Relaxed structures: PdAuBi6

Films of PdAuBi6 with (11-20) faces were cut to different thicknesses. Each has the bulk's composition, and bare surfaces. The in-plane lattice was held at the bulk's, and all atoms relaxed.

PdAuBi6 (R-3), relaxed in PBEsol:
{"group": "R-3", "cell": {"a": 6.99, "c": 15.58}, "sites": [["Au", "3b", 0, 0, 0.5], ["Bi", "18f", 0.0093, 0.291, 0.7484], ["Pd", "3a", 0, 0, 0]]}

PdAuBi6 (R-3), relaxed in r2SCAN+SOC:
{"group": "R-3", "cell": {"a": 6.977, "c": 16.606}, "sites": [["Au", "3b", 0, 0, 0.5], ["Bi", "18f", 0.024, 0.3022, 0.7547], ["Pd", "3a", 0, 0, 0]]}

The (11-20) surface of PdAuBi6 (R-3), 3.5 Å film, relaxed in r2SCAN:
8
Lattice="6.6602 0.0291 0 -0.8271 9.6572 0 0 0 15.9887" pbc="T T F"
Bi 3.185 7.261 6.757
Bi 0.713 1.146 7.192
Bi 5.333 3.854 7.306
Au 3.33 0.015 7.994
Pd 2.917 4.843 7.994
Bi 0.5 5.833 8.683
Bi 5.12 8.541 8.796
Bi 2.648 2.426 9.232

The (11-20) surface of PdAuBi6 (R-3), 3.5 Å film, relaxed in PBEsol:
8
Lattice="6.5763 0.0015 0 -0.8563 9.5593 0 0 0 15.9887" pbc="T T F"
Bi 3.084 7.166 6.746
Bi 0.714 1.119 7.189
Bi 5.248 3.735 7.351
Au 3.288 0.001 7.994
Pd 2.86 4.78 7.994
Bi 0.472 5.825 8.637
Bi 5.006 8.442 8.8
Bi 2.636 2.394 9.242

The (11-20) surface of PdAuBi6 (R-3), 3.5 Å film, relaxed in r2SCAN+SOC:
8
Lattice="6.8454 0.2216 0 -0.5714 9.759 0 0 0 15.9887" pbc="T T F"
Bi 3.778 7.387 6.889
Bi 0.824 0.962 7.096
Bi 5.667 3.942 7.737
Au 3.423 0.111 7.994
Pd 3.137 4.99 7.994
Bi 0.607 6.038 8.252
Bi 5.449 9.019 8.892
Bi 2.496 2.594 9.1

The (11-20) surface of PdAuBi6 (R-3), 7.0 Å film, relaxed in r2SCAN:
16
Lattice="6.6602 0.0291 0 -0.8271 9.6572 0 0 0 19.4846" pbc="T T F"
Bi 0.241 0.458 6.41
Bi 2.287 7.161 6.509
Au 2.719 0.114 7.568
Bi 6.259 2.947 8.093
Pd 3.769 5.661 8.397
Bi 4.379 8.545 8.389
Bi 3.174 2.864 8.463
Bi 1.07 5.888 8.958
Bi 1.019 8.612 10.526
Bi 6.403 2.008 11.021
Bi 4.371 5.984 11.096
Pd 4.98 8.868 11.088
Bi 3.318 1.925 11.391
Au 0.198 4.729 11.917
Bi -0.197 7.339 12.976
Bi 2.676 4.385 13.075

The (11-20) surface of PdAuBi6 (R-3), 7.0 Å film, relaxed in PBEsol:
16
Lattice="6.5763 0.0015 0 -0.8563 9.5593 0 0 0 19.4846" pbc="T T F"
Bi 2.601 6.98 6.499
Bi 0.642 0.809 6.748
Au 2.16 9.426 7.802
Bi 5.807 3.316 8.06
Pd 3.748 5.305 8.402
Bi 4.752 8.293 8.441
Bi 2.737 2.629 8.712
Bi 0.995 5.868 8.782
Bi 1.009 8.471 10.702
Bi 0.123 2.151 10.772
Bi 3.828 6.048 11.043
Pd 4.832 9.036 11.083
Bi 3.63 1.466 11.425
Au -0.157 4.914 11.682
Bi 2.218 3.972 12.736
Bi -0.597 7.36 12.985

The (11-20) surface of PdAuBi6 (R-3), 7.0 Å film, relaxed in r2SCAN+SOC:
16
Lattice="6.8454 0.2216 0 -0.5714 9.759 0 0 0 19.4846" pbc="T T F"
Bi 2.783 7.102 6.542
Bi 0.345 0.755 6.726
Au 2.248 9.704 7.663
Bi 3.267 2.955 8.113
Bi 4.866 8.677 8.342
Pd 4.372 5.704 8.442
Bi 6.43 3.454 8.516
Bi 1.609 5.853 9.027
Bi 0.956 8.897 10.457
Bi 3.552 1.758 10.969
Pd 5.039 9.267 11.042
Bi 4.545 6.294 11.143
Bi 6.715 2.257 11.372
Au 0.317 5.046 11.821
Bi 2.792 4.236 12.759
Bi -0.217 7.648 12.942

The (11-20) surface of PdAuBi6 (R-3), 10.5 Å film, relaxed in r2SCAN:
24
Lattice="6.6602 0.0291 0 -0.8271 9.6572 0 0 0 22.9804" pbc="T T F"
Bi 2.729 6.864 6.477
Bi 1.063 0.738 7.121
Bi 5.754 3.776 7.227
Au 2.682 9.206 7.928
Pd 3.359 4.75 8.065
Bi 0.723 5.949 8.556
Bi 5.266 8.613 8.937
Bi 3.345 2.172 9.025
Bi 0.224 2.29 9.847
Bi 3.751 5.729 10.557
Bi 1.678 8.465 11.036
Pd 0 0 11.49
Au -0.414 4.829 11.49
Bi 4.155 1.222 11.945
Bi 2.082 3.957 12.424
Bi 5.609 7.396 13.134
Bi 0.567 1.074 14.043
Bi 2.489 7.514 13.955
Bi 5.11 3.738 14.424
Pd 2.474 4.936 14.916
Au 3.151 0.48 15.052
Bi 0.079 5.91 15.753
Bi 4.77 8.948 15.859
Bi 3.104 2.823 16.503

The (11-20) surface of PdAuBi6 (R-3), 10.5 Å film, relaxed in PBEsol:
24
Lattice="6.5763 0.0015 0 -0.8563 9.5593 0 0 0 22.9804" pbc="T T F"
Bi 2.577 6.903 6.564
Bi 0.929 0.889 7.184
Bi 5.536 3.708 7.268
Pd 3.207 4.783 8.068
Au 2.437 9.191 8.057
Bi 0.592 5.882 8.689
Bi 5.054 8.505 8.954
Bi 3.169 2.26 9.16
Bi 0.027 2.316 9.951
Bi 3.653 5.721 10.562
Bi 1.596 8.439 10.851
Pd 0 0 11.49
Au -0.428 4.78 11.49
Bi 4.124 1.122 12.13
Bi 2.067 3.84 12.418
Bi 5.693 7.245 13.029
Bi 2.551 7.301 13.821
Bi 0.666 1.055 14.026
Bi 5.128 3.678 14.291
Au 3.283 0.37 14.924
Pd 2.513 4.778 14.912
Bi 0.184 5.853 15.712
Bi 4.791 8.672 15.797
Bi 3.143 2.658 16.416

The (11-20) surface of PdAuBi6 (R-3), 10.5 Å film, relaxed in r2SCAN+SOC:
24
Lattice="6.8454 0.2216 0 -0.5714 9.759 0 0 0 22.9804" pbc="T T F"
Bi 2.798 7.026 6.562
Bi 1.063 0.681 7.181
Bi 5.885 4.056 7.288
Pd 3.421 4.866 8.101
Au 2.964 9.366 8.051
Bi 0.765 5.987 8.612
Bi 5.592 8.897 8.993
Bi 3.286 2.288 9.055
Bi 0.176 2.34 9.889
Bi 4.016 5.852 10.56
Bi 2.013 8.655 11.034
Pd 0 0 11.49
Au -0.286 4.88 11.49
Bi 4.261 1.325 11.946
Bi 2.258 4.129 12.42
Bi 6.098 7.641 13.092
Bi 2.988 7.693 13.926
Bi 0.682 1.084 13.987
Bi 5.509 3.994 14.368
Au 3.31 0.615 14.929
Pd 2.853 5.114 14.879
Bi 0.389 5.924 15.692
Bi 5.211 9.3 15.8
Bi 3.476 2.955 16.419
